Relaxed structures: CoNi3

One point defect at a time was put into CoNi3: Ni-on-Co antisite; Ni vacancy (next to 2 Co and 10 Ni). The perfect cell has 32 atoms. Its lattice was held, and the atoms relaxed.

CoNi3 (Cmmm), spin-polarized, relaxed in r2SCAN (VASP):
{"group": "Cmmm", "cell": {"a": 4.9, "b": 7.056, "c": 2.45}, "sites": [["Co", "2a", 0, 0, 0], ["Ni", "2b", 0, 0.5, 0], ["Ni", "4f", 0.25, 0.25, 0.5]]}

A neutral Ni-on-Co antisite in CoNi3 (Cmmm), 32-atom cell, spin-polarized, relaxed in r2SCAN (VASP):
{"group": "Fmmm", "cell": {"a": 9.799, "b": 9.799, "c": 14.111}, "sites": [["Co", "4b", 0, 0, 0.5], ["Co", "8c", 0, 0.25, 0.25], ["Co", "8f", 0.25, 0.25, 0.25], ["Co", "8g", 0.2485, 0, 0.5], ["Ni", "4a", 0, 0, 0], ["Ni", "8d", 0.25, 0, 0.25], ["Ni", "8e", 0.25, 0.25, 0], ["Ni", "8h", 0, 0.2491, 0.5], ["Ni", "8i", 0, 0, 0.2493], ["Ni", "32p", 0.1248, 0.1248, 0.3748], ["Ni", "32p", 0.125, 0.1253, 0.1248]]}

A neutral Ni-on-Co antisite in CoNi3 (Cmmm), 32-atom cell, spin-polarized, relaxed in PBEsol (VASP):
{"group": "Fmmm", "cell": {"a": 9.747, "b": 9.783, "c": 13.921}, "sites": [["Co", "4b", 0, 0, 0.5], ["Co", "8c", 0, 0.25, 0.25], ["Co", "8f", 0.25, 0.25, 0.25], ["Co", "8g", 0.2489, 0, 0.5], ["Ni", "4a", 0, 0, 0], ["Ni", "8d", 0.25, 0, 0.25], ["Ni", "8e", 0.25, 0.25, 0], ["Ni", "8h", 0, 0.2491, 0.5], ["Ni", "8i", 0, 0, 0.2495], ["Ni", "32p", 0.1247, 0.1248, 0.3748], ["Ni", "32p", 0.1255, 0.1253, 0.1251]]}

A neutral Ni vacancy (next to 2 Co and 10 Ni) in CoNi3 (Cmmm), 32-atom cell, spin-polarized, relaxed in r2SCAN (VASP):
{"group": "Fmmm", "cell": {"a": 9.799, "b": 9.799, "c": 14.111}, "sites": [["Co", "8d", 0.25, 0, 0.25], ["Co", "8e", 0.25, 0.25, 0], ["Co", "8h", 0, 0.2427, 0.5], ["Co", "8i", 0, 0, 0.2497], ["Ni", "4a", 0, 0, 0], ["Ni", "8c", 0, 0.25, 0.25], ["Ni", "8f", 0.25, 0.25, 0.25], ["Ni", "8g", 0.2422, 0, 0.5], ["Ni", "32p", 0.1236, 0.1237, 0.3753], ["Ni", "32p", 0.1255, 0.1253, 0.1238]]}

A neutral Ni vacancy (next to 2 Co and 10 Ni) in CoNi3 (Cmmm), 32-atom cell, spin-polarized, relaxed in PBEsol (VASP):
{"group": "Fmmm", "cell": {"a": 9.747, "b": 9.783, "c": 13.921}, "sites": [["Co", "8d", 0.25, 0, 0.25], ["Co", "8e", 0.25, 0.25, 0], ["Co", "8h", 0, 0.2466, 0.5], ["Co", "8i", 0, 0, 0.2506], ["Ni", "4a", 0, 0, 0], ["Ni", "8c", 0, 0.25, 0.25], ["Ni", "8f", 0.25, 0.25, 0.25], ["Ni", "8g", 0.2452, 0, 0.5], ["Ni", "32p", 0.1234, 0.124, 0.3762], ["Ni", "32p", 0.1257, 0.1251, 0.1247]]}
